Relaxed structures: FePdNi6

In FePdNi6, every Fe atom was replaced by Mn or Co. Each began in the structure of FePdNi6, and the atoms and the lattice relaxed within its symmetry.

CoPdNi6 (P-6m2), spin-polarized, relaxed in r2SCAN (VASP):
{"group": "P-6m2", "cell": {"a": 5.021, "c": 4.109}, "sites": [["Co", "1a", 0, 0, 0], ["Ni", "3j", 0.5048, 0.0096, 0], ["Ni", "3k", 0.3321, 0.166, 0.5], ["Pd", "1d", "1/3", "2/3", 0.5]]}
